Computed properties of SrCaSe4 (P2/c)

This crystal was built from SrO2 (C2/c) by replacing 50% of the Sr by Ca in an ordered pattern, then replacing O by Se.

Method
HSE06: hybrid DFT (our DFT code), gave the structure
r2SCAN: meta-GGA DFT (our DFT code), relaxed for itself
SevenNet-0: machine-learned potential, relaxed for itself

Computing times, on virtual CPUs of a shared AMD EPYC server
Method | k-points | One run
HSE06 (our DFT code) | 6×4×4 | 85 s on 8 CPUs
r2SCAN (our DFT code) | 6×4×4 | 75 s on 2 CPUs
SCAN+rVV10 (VASP) | 6×4×4 | not given
r2SCAN+D4 (our DFT code) | 6×4×4 | 59 s on 4 CPUs
HSEsol (our DFT code) | 4×2×2 | 62 s on 2 CPUs
SevenNet-0 | n/a | under 1 s on 1 CPU
One run is the wall time to compute the 12-atom cell from scratch, at fixed geometry with those k-points, plus any analysis of its bands, orbitals and charges, which differs between methods. Semilocal runs correct the energies, forces and stresses of HSEsol (our DFT code) for a coarse k-mesh, and a single run's time leaves them out.

A review of the runs doubts the volume per atom, band gap, harmonic-mean electron mass, harmonic-mean hole mass and formation energy from PBEsol (CP2K) and LDA (VASP), as this method may have relaxed the cell to another structure than the given one.

Structure
data_SrCaSe4
_symmetry_space_group_name_H-M 'P2/c'
_symmetry_Int_Tables_number 13
_cell_length_a 9.073
_cell_length_b 4.69
_cell_length_c 9.061
_cell_angle_alpha 90
_cell_angle_beta 116.44
_cell_angle_gamma 90
loop_
_atom_site_label
_atom_site_fract_x
_atom_site_fract_y
_atom_site_fract_z
Se1 0.2391 0.1162 0.1342
Se2 0.2404 0.3859 0.3616
Sr1 0.5 0.6245 0.25
Ca1 0 0.1255 0.75

Stability
At 0 K, HSE06 finds no imaginary vibration at the zone centre, though PBEsol in our DFT code finds a vibration that is very soft or unstable.

Properties
Band gap (eV): HSE06 gives 1.88, r2SCAN gives 1.31
Formation energy (eV/atom): HSE06 gives −1.410, r2SCAN gives −1.481, SevenNet-0 gives −1.292
Volume per atom (Å³): HSE06 gives 28.77, r2SCAN gives 28.71, SevenNet-0 gives 29.05
Bulk modulus (GPa): SevenNet-0 gives 34
Harmonic-mean electron mass (m_e): r2SCAN gives 0.533
Harmonic-mean hole mass (m_e): r2SCAN gives 0.54

In HSE06 the gap is indirect. Local-orbital PBEsol in the program CP2K disagrees on the harmonic-mean electron mass, giving 0.316 m_e. LDA in the program VASP disagrees on the harmonic-mean electron mass, giving 0.325 m_e.